Relaxed structures: Ni2Pt2Al5Si3

In Ni2Pt2Al5Si3, every Pt atom was replaced by Cu, Ru or Rh. Each began in the structure of Ni2Pt2Al5Si3, and the atoms and the lattice relaxed within its symmetry.

Cu2Ni2Al5Si3 (Fmm2), relaxed in PBEsol (VASP):
{"group": "Fmm2", "cell": {"a": 7.842, "b": 7.85, "c": 11.231}, "sites": [["Al", "4a", 0, 0, 0.3743], ["Al", "4a", 0, 0, 0.6278], ["Al", "4a", 0, 0, 0.8689], ["Al", "8b", 0.25, 0.25, 0.1291], ["Cu", "8c", 0, 0.245, 0.9984], ["Ni", "8d", 0.2448, 0, 0.252], ["Si", "4a", 0, 0, 0.1306], ["Si", "8b", 0.25, 0.25, 0.3698]]}

Ni2Ru2Al5Si3 (Fmm2), relaxed in PBEsol (VASP):
{"group": "Fmm2", "cell": {"a": 7.312, "b": 8.062, "c": 11.995}, "sites": [["Al", "4a", 0, 0, 0.1206], ["Al", "4a", 0, 0, 0.6642], ["Al", "4a", 0, 0, 0.8859], ["Al", "8b", 0.25, 0.25, 0.3772], ["Ni", "8c", 0, 0.2397, 0.2444], ["Ru", "8d", 0.206, 0, 0.5035], ["Si", "4a", 0, 0, 0.3474], ["Si", "8b", 0.25, 0.25, 0.1158]]}

Ni2Rh2Al5Si3 (Fmm2), relaxed in PBEsol (VASP):
{"group": "Fmm2", "cell": {"a": 7.815, "b": 7.933, "c": 11.478}, "sites": [["Al", "4a", 0, 0, 0.1236], ["Al", "4a", 0, 0, 0.6455], ["Al", "4a", 0, 0, 0.878], ["Al", "8b", 0.25, 0.25, 0.3676], ["Ni", "8c", 0, 0.2436, 0.2463], ["Rh", "8d", 0.231, 0, 0.5019], ["Si", "4a", 0, 0, 0.3588], ["Si", "8b", 0.25, 0.25, 0.1314]]}
